Relaxed structures: LaRhPdSbAs

The outermost plane of Rh on both faces of a (100) film of LaRhPdSbAs was replaced by Ni, Cu or Ir. The film has 20 atoms in its cell. They relaxed, at the in-plane lattice that an earlier step gave it.

A (100) film of LaRhPdSbAs, about 9 Å thick (on the ordered crystal's own axes), relaxed in PBEsol:
20
Lattice="4.4694 0 0 0 10.0754 0 0 0 19.7044" pbc="T T F"
Sb 0 1.479 6.259
As 2.235 5.123 6.326
Rh 0 4.069 6.609
Pd 2.235 0.163 6.785
La 0 7.319 6.766
Pd 0 10.073 8.548
La 2.235 2.686 8.59
Rh 2.235 6.062 8.718
As 0 5.051 8.769
Sb 2.235 8.658 8.903
Sb 0 1.417 10.802
As 2.235 5.025 10.936
Rh 0 4.013 10.987
La 0 7.389 11.114
Pd 2.235 0.002 11.156
La 2.235 2.757 12.938
Pd 0 9.913 12.919
Rh 2.235 6.006 13.096
As 0 4.952 13.378
Sb 2.235 8.597 13.446

A (100) film of LaRhPdSbAs, about 9 Å thick (on the ordered crystal's own axes), relaxed in r2SCAN:
20
Lattice="4.4694 0 0 0 10.0754 0 0 0 19.7044" pbc="T T F"
Sb 0 1.446 6.175
As 2.235 5.15 6.263
Rh 0 4.054 6.568
Pd 2.235 0.124 6.732
La 0 7.329 6.688
Pd 0 0.01 8.526
La 2.235 2.676 8.548
As 0 5.038 8.734
Rh 2.235 6.04 8.711
Sb 2.235 8.65 8.889
Sb 0 1.426 10.815
Rh 0 4.035 10.993
As 2.235 5.037 10.971
La 0 7.399 11.157
Pd 2.235 10.065 11.178
La 2.235 2.746 13.016
Pd 0 9.951 12.973
Rh 2.235 6.021 13.137
As 0 4.925 13.442
Sb 2.235 8.629 13.529

A (100) film of LaRhPdSbAs, about 9 Å thick (on the ordered crystal's own axes), with Ni for the outermost Rh, relaxed in PBEsol:
20
Lattice="4.4694 0 0 0 10.0754 0 0 0 20.1874" pbc="T T F"
Sb 0 1.607 6.558
As 2.235 5.066 6.583
Ni 0 4.111 6.897
Pd 2.235 0.277 7.043
La 0 7.25 7.009
Pd 0 0.017 8.778
La 2.235 2.729 8.889
Rh 2.235 6.037 8.927
As 0 5.001 9.008
Sb 2.235 8.665 9.098
Sb 0 1.41 11.089
As 2.235 5.075 11.179
Rh 0 4.039 11.261
La 0 7.346 11.298
Pd 2.235 10.058 11.41
Pd 0 9.799 13.144
La 2.235 2.825 13.178
Ni 2.235 5.964 13.291
As 0 5.01 13.604
Sb 2.235 8.468 13.629

A (100) film of LaRhPdSbAs, about 9 Å thick (on the ordered crystal's own axes), with Ni for the outermost Rh, relaxed in r2SCAN:
20
Lattice="4.4694 0 0 0 10.0754 0 0 0 20.1874" pbc="T T F"
Sb 0 1.593 6.474
As 2.235 5.087 6.527
Ni 0 4.112 6.853
La 0 7.269 6.947
Pd 2.235 0.251 6.985
Pd 0 0.029 8.738
La 2.235 2.72 8.855
Rh 2.235 6.022 8.916
As 0 4.995 8.981
Sb 2.235 8.664 9.089
Sb 0 1.411 11.099
As 2.235 5.081 11.206
Rh 0 4.054 11.271
La 0 7.355 11.332
Pd 2.235 10.046 11.449
La 2.235 2.806 13.24
Pd 0 9.825 13.203
Ni 2.235 5.963 13.334
As 0 4.988 13.66
Sb 2.235 8.482 13.714

A (100) film of LaRhPdSbAs, about 9 Å thick (on the ordered crystal's own axes), with Cu for the outermost Rh, relaxed in PBEsol:
20
Lattice="4.4694 0 0 0 10.0754 0 0 0 20.1874" pbc="T T F"
Sb 0 1.483 6.495
As 2.235 5.194 6.54
Cu 0 4.078 6.776
Pd 2.235 0.224 7.034
La 0 7.327 7.03
Pd 0 -0.001 8.75
La 2.235 2.782 8.822
Rh 2.235 6.053 8.909
As 0 5.023 9.04
Sb 2.235 8.669 9.14
Sb 0 1.407 11.047
As 2.235 5.052 11.148
Rh 0 4.022 11.279
Pd 2.235 0.001 11.437
La 0 7.294 11.365
La 2.235 2.748 13.158
Pd 0 9.852 13.154
Cu 2.235 5.997 13.412
As 0 4.882 13.648
Sb 2.235 8.592 13.692

A (100) film of LaRhPdSbAs, about 9 Å thick (on the ordered crystal's own axes), with Cu for the outermost Rh, relaxed in r2SCAN:
20
Lattice="4.4694 0 0 0 10.0754 0 0 0 20.1874" pbc="T T F"
Sb 0 1.461 6.411
As 2.235 5.211 6.48
Cu 0 4.071 6.719
Pd 2.235 0.2 6.977
La 0 7.339 6.964
Pd 0 0.011 8.714
La 2.235 2.774 8.789
Rh 2.235 6.042 8.89
As 0 5.016 9.025
Sb 2.235 8.669 9.131
Sb 0 1.406 11.056
As 2.235 5.059 11.162
Rh 0 4.033 11.298
La 0 7.302 11.399
Pd 2.235 10.065 11.473
La 2.235 2.736 13.224
Pd 0 9.875 13.21
Cu 2.235 6.004 13.469
As 0 4.864 13.707
Sb 2.235 8.615 13.777

A (100) film of LaRhPdSbAs, about 9 Å thick (on the ordered crystal's own axes), with Ir for the outermost Rh, relaxed in PBEsol:
20
Lattice="4.4694 0 0 0 10.0754 0 0 0 20.1874" pbc="T T F"
Sb 0 1.467 6.456
As 2.235 5.088 6.552
Ir 0 4.04 6.897
Pd 2.235 0.159 7.008
La 0 7.308 6.999
Pd 0 0 8.773
La 2.235 2.675 8.804
Rh 2.235 6.07 8.949
As 0 5.082 9.042
Sb 2.235 8.668 9.142
Sb 0 1.407 11.045
As 2.235 4.993 11.145
Rh 0 4.005 11.238
Pd 2.235 0 11.414
La 0 7.4 11.383
La 2.235 2.767 13.189
Pd 0 9.916 13.179
Ir 2.235 6.035 13.29
As 0 4.987 13.635
Sb 2.235 8.608 13.731

A (100) film of LaRhPdSbAs, about 9 Å thick (on the ordered crystal's own axes), with Ir for the outermost Rh, relaxed in r2SCAN:
20
Lattice="4.4694 0 0 0 10.0754 0 0 0 20.1874" pbc="T T F"
Sb 0 1.444 6.37
As 2.235 5.099 6.495
Ir 0 4.022 6.85
La 0 7.307 6.926
Pd 2.235 0.126 6.956
Pd 0 0.01 8.747
La 2.235 2.665 8.766
As 0 5.064 8.999
Rh 2.235 6.045 8.95
Sb 2.235 8.66 9.129
Sb 0 1.415 11.058
Rh 0 4.03 11.237
As 2.235 5.011 11.189
La 0 7.411 11.421
Pd 2.235 10.065 11.441
Pd 0 9.949 13.232
La 2.235 2.769 13.261
Ir 2.235 6.053 13.338
As 0 4.977 13.692
Sb 2.235 8.631 13.817
